Relaxed structures from a DFT study of interstitial Mo in LiTaO3 (R3c)

They can include metastable forms and reference structures, such as a clean host or a free molecule. Learned potentials proposed many of the starting structures, and made any amorphous part.

A periodic cell (Li16MoO48Ta16, charge +1, net moment 1 μB), relaxed in DD-RSH-CAM:
81
Lattice="5.1374 -8.8982 0 -5.1374 -8.8982 0 -5.1374 -2.9661 -9.201" pbc="T T T"
Li -2.574 -7.425 -9.196
Ta -7.672 -10.371 -8.52
Ta -2.623 -10.336 -8.503
Ta -5.17 -6.034 -8.527
Ta -5.156 -14.835 -8.356
O -4.216 -19.453 -7.574
O -1.616 -11.716 -7.591
O -4.495 -4.463 -7.556
O -1.633 -15.094 -7.504
O -6.79 -15.032 -7.458
O -4.52 -13.298 -7.468
O -6.71 -11.659 -7.503
O -4.216 -10.604 -7.505
O -7.103 -8.858 -7.511
O -1.986 -8.842 -7.531
O -4.134 -7.249 -7.506
O -4.163 -16.145 -7.444
Li -2.592 -13.38 -6.936
Li -5.136 -8.904 -6.853
Li -0.066 -8.878 -6.923
Li -2.579 -4.45 -6.892
Ta -0.005 -11.883 -6.493
Ta -2.576 -16.367 -6.167
Ta -5.149 -11.844 -6.168
Ta -2.605 -7.401 -6.148
O -0.811 -10.307 -5.336
O -3.594 -17.655 -5.199
O -3.196 -14.807 -5.209
O -6.151 -13.158 -5.201
O -1.02 -13.178 -5.227
O -3.53 -12.084 -5.195
O -5.748 -10.327 -5.193
O -3.611 -8.699 -5.195
O -6.104 -7.657 -5.185
O -0.976 -7.641 -5.212
O -3.212 -5.873 -5.193
O -3.471 -3.138 -5.248
Li -2.682 -10.351 -4.651
Li -7.621 -10.328 -4.579
Li -5.155 -5.97 -4.647
Li -0.041 -5.998 -4.608
Mo -0.025 -11.73 -4.027
Ta -0.082 -9.01 -3.952
Ta -2.606 -13.399 -3.928
Ta -2.545 -4.396 -3.897
Ta -5.145 -8.892 -3.847
O -1.621 -18.027 -2.881
O -1.577 -14.624 -2.898
O -4.203 -13.579 -2.92
O 0.855 -13.435 -2.938
O -1.882 -11.813 -2.934
O 1.055 -10.283 -2.887
O -4.124 -10.187 -2.894
O -1.652 -9.129 -2.887
O 0.572 -7.396 -2.898
O -4.531 -7.337 -2.915
O -1.596 -5.723 -2.906
O -1.93 -2.924 -2.89
Li -2.595 -7.407 -2.327
Li 2.526 -7.444 -2.308
Li 0.005 -2.982 -2.275
Li 0.037 -11.886 -1.673
Ta 0.003 -6.004 -1.667
Ta -0.025 -14.826 -1.573
Ta -2.568 -10.386 -1.56
Ta 2.571 -10.388 -1.535
O -1.02 -16.103 -0.62
O -0.591 -13.294 -0.559
O -3.572 -11.703 -0.634
O -0.944 -10.639 -0.569
O -3.188 -8.868 -0.607
O 1.938 -8.85 -0.631
O -1.028 -7.236 -0.614
O 1.614 -6.172 -0.624
O -3.513 -6.147 -0.645
O -0.609 -4.426 -0.628
O -0.93 -1.727 -0.608
O 1.554 -11.664 -0.532
Li -5.151 -8.912 -0.235
Li 0 -8.923 -0.014
Li -2.572 -4.455 -0.024

A periodic cell (Li16MoO48Ta16), relaxed in DD-RSH-CAM:
81
Lattice="5.1374 -8.8982 0 -5.1374 -8.8982 0 -5.1374 -2.9661 -9.201" pbc="T T T"
Ta -7.617 -10.357 -8.523
Ta -2.643 -10.314 -8.523
Ta -5.162 -6.031 -8.527
Ta -5.141 -14.831 -8.359
O -4.198 -19.451 -7.6
O -1.611 -11.702 -7.595
O -4.469 -4.448 -7.586
O -1.63 -15.106 -7.519
O -6.654 -11.655 -7.523
O -4.209 -10.603 -7.504
O -7.084 -8.852 -7.505
O -1.993 -8.828 -7.527
O -4.124 -7.24 -7.501
O -4.154 -16.149 -7.442
O -6.772 -15.021 -7.44
O -4.487 -13.314 -7.447
Li -2.553 -13.384 -6.913
Li -7.675 -13.313 -6.908
Li -0.046 -8.89 -6.921
Li -5.139 -8.9 -6.845
Ta 0.003 -11.871 -6.516
Ta -2.581 -16.343 -6.143
Ta -5.11 -11.863 -6.142
Ta -2.591 -7.393 -6.142
O -0.964 -13.305 -5.323
O -0.788 -10.325 -5.334
O -3.397 -3.048 -5.336
O -3.594 -17.66 -5.198
O -3.171 -14.807 -5.211
O -6.146 -13.133 -5.211
O -3.465 -12.074 -5.194
O -5.712 -10.329 -5.186
O -3.606 -8.679 -5.181
O -6.095 -7.675 -5.18
O -0.97 -7.658 -5.207
O -3.22 -5.85 -5.198
Li -5.143 -14.828 -4.621
Li -7.609 -10.322 -4.609
Li -2.665 -10.329 -4.618
Li -5.137 -6.034 -4.623
Mo 0.01 -11.858 -4.064
Ta -2.428 -13.344 -3.936
Ta -0.069 -9.046 -3.947
Ta -2.667 -4.311 -3.944
Ta -5.142 -8.898 -3.832
O -1.634 -18.025 -2.884
O -1.544 -14.665 -2.902
O -4.136 -13.597 -2.927
O 0.825 -13.508 -2.871
O -1.842 -11.768 -2.876
O 1.02 -10.322 -2.873
O -4.12 -10.197 -2.885
O -1.658 -9.138 -2.904
O -4.519 -7.361 -2.889
O 0.561 -7.43 -2.917
O -1.584 -5.67 -2.913
O -1.935 -2.893 -2.907
Li -5.111 -11.907 -2.325
Li -2.548 -7.37 -2.33
Li 2.513 -7.421 -2.313
Ta -0.009 -5.943 -1.767
Li -0.005 -11.865 -1.705
Ta -0.009 -14.831 -1.539
Ta -2.563 -10.375 -1.541
Ta 2.571 -10.396 -1.538
O -1.026 -16.124 -0.61
O -3.562 -11.698 -0.629
O 1.928 -8.863 -0.632
O -3.183 -8.849 -0.608
O -1.035 -7.211 -0.642
O 1.612 -6.189 -0.638
O -3.505 -6.132 -0.624
O -0.585 -4.407 -0.637
O -0.936 -1.722 -0.601
O -0.612 -13.3 -0.538
O 1.552 -11.678 -0.537
O -0.94 -10.615 -0.537
Li -5.14 -8.894 -0.195
Li -0.006 -8.873 -0.01
Li -2.543 -4.458 -0.01
Li 2.549 -4.473 -0.013
